Relaxed structures: In5GaN6

The amount of O in In5GaN6 was varied, by putting it in place of one N atom (site 6 of 6) in cells of 36 and 12 atoms. In each cell the atoms and the lattice relaxed.

In5GaN6 (P3m1), relaxed in PBE (VASP):
{"group": "P3m1", "cell": {"a": 3.524, "c": 17.165}, "sites": [["Ga", "1a", 0, 0, 0.8307], ["In", "1a", 0, 0, 0.1623], ["In", "1a", 0, 0, 0.5037], ["In", "1b", "1/3", "2/3", 0.333], ["In", "1b", "1/3", "2/3", 0.6744], ["In", "1b", "1/3", "2/3", 0.9915], ["N", "1a", 0, 0, 0.0351], ["N", "1a", 0, 0, 0.3764], ["N", "1a", 0, 0, 0.7168], ["N", "1b", "1/3", "2/3", 0.2058], ["N", "1b", "1/3", "2/3", 0.5471], ["N", "1b", "1/3", "2/3", 0.863]]}

O substituting for N (site 6 of 6) in In5GaN6 (P3m1), 5.56% O, relaxed in PBE (VASP):
{"group": "P31m", "cell": {"a": 6.113, "c": 17.223}, "sites": [["Ga", "3c", 0, 0.6668, 0.83], ["In", "1a", 0, 0, 0.3383], ["In", "1a", 0, 0, 0.6744], ["In", "1a", 0, 0, 0.99], ["In", "2b", "1/3", "2/3", 0.3342], ["In", "2b", "1/3", "2/3", 0.6746], ["In", "2b", "1/3", "2/3", 0.9902], ["In", "3c", 0, 0.6581, 0.1605], ["In", "3c", 0, 0.6662, 0.5048], ["N", "1a", 0, 0, 0.5471], ["N", "1a", 0, 0, 0.8625], ["N", "2b", "1/3", "2/3", 0.2067], ["N", "2b", "1/3", "2/3", 0.5473], ["N", "2b", "1/3", "2/3", 0.8625], ["N", "3c", 0, 0.6662, 0.3765], ["N", "3c", 0, 0.6668, 0.7166], ["N", "3c", 0, 0.6678, 0.035], ["O", "1a", 0, 0, 0.2063]]}

O substituting for N (site 6 of 6) in In5GaN6 (P3m1), 16.7% O, relaxed in PBE (VASP):
12
Lattice="3.5368 0 0 -1.7684 -3.0629 0 0 0 -17.3342" pbc="T T T"
In 0 -2.042 -17.122
N 0 -2.042 -14.921
Ga 0 0 -14.372
N 0 0 -12.414
In 0 -2.042 -11.701
N 0 -2.042 -9.502
In 0 0 -8.785
N 0 0 -6.564
In 0 -2.042 -5.871
O 0 -2.042 -3.635
In 0 0 -2.732
N 0 0 -0.547
